Crystal record: Na3TaO4 (I-42m)

Na3TaO4 was modelled from Na3TaS4 (I-42m) by replacing S by O.

How was it computed?
We optimised the atoms and lattice with plane-wave HSE06 in VASP, keeping the symmetry. We then ran SCAN+rVV10 (VASP) on the result. For comparison we relaxed it with r2SCAN (VASP) and the machine-learned potential MACE-MPA-0.

Computing times, on virtual CPUs of a shared Intel Xeon server
Method | k-points | One run
HSE06 (VASP) | 3×3×3 | 8.3 min on 4 CPUs
r2SCAN (VASP) | 7×7×7 | 4.3 min on 1 CPU
SCAN+rVV10 (VASP) | 7×7×7 | 5.3 min on 1 CPU
SCAN (VASP) | 7×7×7 | 8.1 min on 1 CPU
SCAN0 (VASP) | 4×4×4 | 11 min on 16 CPUs
MACE-MPA-0 | n/a | under 1 s on 1 CPU
One run is the wall time to compute the 8-atom cell from scratch, at fixed geometry with those k-points, plus any analysis of its bands, orbitals and charges, which differs between methods. Semilocal runs correct the energies, forces and stresses of HSE06 (VASP) for a coarse k-mesh, and a single run's time leaves them out.

SCAN+rVV10 is the meta-GGA SCAN with nonlocal correlation for dispersion forces. SCAN+rVV10 typically makes a semiconductor's gap 0.8 eV too narrow. The HSE06 k-mesh is coarse, which can put its gap about 0.05 eV off.

What does the calculation predict?
Band gap (eV): HSE06 gives 5.37, r2SCAN gives 4.41, SCAN+rVV10 gives 4.17
Formation energy (eV/atom): HSE06 gives −2.327, r2SCAN gives −2.465, MACE-MPA-0 gives −2.388
Volume per atom (Å³): HSE06 gives 16.14, r2SCAN gives 15.85, MACE-MPA-0 gives 16.61
Bulk modulus (GPa): MACE-MPA-0 gives 43
Harmonic-mean electron mass (m_e): HSE06 gives 0.597, r2SCAN gives 0.601

In HSE06 the gap is indirect; the conduction edge is mainly Na s and O s.

What is known of its stability?
At 0 K, MACE-MPA-0 finds no imaginary vibration in a supercell of 64 atoms.

Where are the atoms?
The crystal is tetragonal (I-42m). Its primitive cell in JSON:
{"lattice_angstrom": [[-2.551, 2.551, 4.9613], [2.551, -2.551, 4.9613], [2.551, 2.551, -4.9613]], "species": ["Na", "Na", "Na", "O", "O", "O", "O", "Ta"], "fractional": [[0.0, 0.0, 0.0], [0.25, 0.75, 0.5], [0.75, 0.25, 0.5], [0.182, 0.6018, 0.0], [0.3982, 0.3982, 0.5802], [0.6018, 0.182, 0.0], [0.818, 0.818, 0.4198], [0.5, 0.5, 0.0]]}

Na has 4 O at 2.31 to 2.35 Å; Ta has 4 O at 1.86 Å.